Relaxed structures: In2Ga2P3Sb

The P and Sb atoms of In2Ga2P3Sb were arranged in different patterns on the sites that they share. All patterns used one cell of 16 atoms with 8 of these sites, and the atoms and the lattice relaxed.

In2Ga2P3Sb (Amm2), Pm order, relaxed in PBEsol (VASP):
{"group": "Amm2", "cell": {"a": 4.118, "b": 8.19, "c": 11.739}, "sites": [["Ga", "2b", 0.5, 0, 0.5138], ["Ga", "2b", 0.5, 0, 0.9986], ["In", "4d", 0, 0.2362, 0.7433], ["P", "2a", 0, 0, 0.8858], ["P", "4e", 0.5, 0.2497, 0.1157], ["Sb", "2a", 0, 0, 0.384]]}
